Relaxed structures: RuPtAl2

In RuPtAl2, one Pt atom in 8 was replaced by Cu or Au. All runs used one cell of 32 atoms, in which the atoms and the lattice relaxed.

Cu substituting for Pt in RuPtAl2 (Fm-3m), 1 in 8, relaxed in r2SCAN (VASP):
{"group": "Fm-3m", "cell": {"a": 11.996}, "sites": [["Al", "32f", 0.123, 0.123, 0.123], ["Al", "32f", 0.1251, 0.1251, 0.3749], ["Cu", "4a", 0, 0, 0], ["Pt", "4b", 0, 0, 0.5], ["Pt", "24d", 0, 0.25, 0.25], ["Ru", "8c", 0.25, 0.25, 0.25], ["Ru", "24e", 0, 0, 0.25]]}

Cu substituting for Pt in RuPtAl2 (Fm-3m), 1 in 8, relaxed in PBEsol (VASP):
{"group": "Fm-3m", "cell": {"a": 11.976}, "sites": [["Al", "32f", 0.1231, 0.1231, 0.1231], ["Al", "32f", 0.1251, 0.1251, 0.3749], ["Cu", "4a", 0, 0, 0], ["Pt", "4b", 0, 0, 0.5], ["Pt", "24d", 0, 0.25, 0.25], ["Ru", "8c", 0.25, 0.25, 0.25], ["Ru", "24e", 0, 0, 0.2501]]}

Au substituting for Pt in RuPtAl2 (Fm-3m), 1 in 8, relaxed in r2SCAN (VASP):
{"group": "Fm-3m", "cell": {"a": 12.044}, "sites": [["Al", "32f", 0.1245, 0.1245, 0.3755], ["Al", "32f", 0.1267, 0.1267, 0.1267], ["Au", "4a", 0, 0, 0], ["Pt", "4b", 0, 0, 0.5], ["Pt", "24d", 0, 0.25, 0.25], ["Ru", "8c", 0.25, 0.25, 0.25], ["Ru", "24e", 0, 0, 0.2494]]}

Au substituting for Pt in RuPtAl2 (Fm-3m), 1 in 8, relaxed in PBEsol (VASP):
{"group": "Fm-3m", "cell": {"a": 12.022}, "sites": [["Al", "32f", 0.1245, 0.1245, 0.3755], ["Al", "32f", 0.1267, 0.1267, 0.1267], ["Au", "4a", 0, 0, 0], ["Pt", "4b", 0, 0, 0.5], ["Pt", "24d", 0, 0.25, 0.25], ["Ru", "8c", 0.25, 0.25, 0.25], ["Ru", "24e", 0, 0, 0.2494]]}
